Relaxed structures: Ti2VSi2Ge

In Ti2VSi2Ge, every Ti atom was replaced by Ta or W. Each began in the structure of Ti2VSi2Ge, and the atoms and the lattice relaxed within its symmetry.

Ti2VSi2Ge (Cmmm), relaxed in SG4 (VASP):
{"group": "Cmmm", "cell": {"a": 3.529, "b": 4.274, "c": 11.176}, "sites": [["Ge", "2d", 0, 0, 0.5], ["Si", "4k", 0, 0, 0.1565], ["Ti", "4l", 0, 0.5, 0.3231], ["V", "2b", 0, 0.5, 0]]}

Ta2VSi2Ge (Cmmm), unstable to distortion according to a learned potential, relaxed in PBEsol (our DFT code):
{"group": "Cmmm", "cell": {"a": 3.463, "b": 4.578, "c": 11.276}, "sites": [["Ge", "2d", 0, 0, 0.5], ["Si", "4k", 0, 0, 0.1512], ["Ta", "4l", 0, 0.5, 0.321], ["V", "2b", 0, 0.5, 0]]}

Ta2VSi2Ge (Cmmm), unstable to distortion according to a learned potential, relaxed in SG4 (VASP):
{"group": "Cmmm", "cell": {"a": 3.471, "b": 4.574, "c": 11.267}, "sites": [["Ge", "2d", 0, 0, 0.5], ["Si", "4k", 0, 0, 0.1512], ["Ta", "4l", 0, 0.5, 0.3209], ["V", "2b", 0, 0.5, 0]]}

W2VSi2Ge (Cmmm), unstable to distortion according to a learned potential, relaxed in PBEsol (our DFT code):
{"group": "Cmmm", "cell": {"a": 3.246, "b": 4.458, "c": 11.722}, "sites": [["Ge", "2d", 0, 0, 0.5], ["Si", "4k", 0, 0, 0.155], ["V", "2b", 0, 0.5, 0], ["W", "4l", 0, 0.5, 0.3213]]}

W2VSi2Ge (Cmmm), unstable to distortion according to a learned potential, relaxed in SG4 (VASP):
{"group": "Cmmm", "cell": {"a": 3.251, "b": 4.454, "c": 11.718}, "sites": [["Ge", "2d", 0, 0, 0.5], ["Si", "4k", 0, 0, 0.155], ["V", "2b", 0, 0.5, 0], ["W", "4l", 0, 0.5, 0.3213]]}

W2VSi2Ge (Cmmm), held on the lattice of Ti2VSi2Ge, relaxed in r2SCAN (our DFT code):
{"group": "Cmmm", "cell": {"a": 3.55, "b": 4.313, "c": 11.205}, "sites": [["Ge", "2d", 0, 0, 0.5], ["Si", "4k", 0, 0, 0.155], ["V", "2b", 0, 0.5, 0], ["W", "4l", 0, 0.5, 0.3188]]}

W2VSi2Ge (Cmmm), held on the lattice of Ti2VSi2Ge, relaxed in PBEsol (our DFT code):
{"group": "Cmmm", "cell": {"a": 3.525, "b": 4.28, "c": 11.169}, "sites": [["Ge", "2d", 0, 0, 0.5], ["Si", "4k", 0, 0, 0.1543], ["V", "2b", 0, 0.5, 0], ["W", "4l", 0, 0.5, 0.3192]]}

W2VSi2Ge (Cmmm), held on the lattice of Ti2VSi2Ge, relaxed in SG4 (VASP):
{"group": "Cmmm", "cell": {"a": 3.529, "b": 4.274, "c": 11.176}, "sites": [["Ge", "2d", 0, 0, 0.5], ["Si", "4k", 0, 0, 0.1544], ["V", "2b", 0, 0.5, 0], ["W", "4l", 0, 0.5, 0.3192]]}
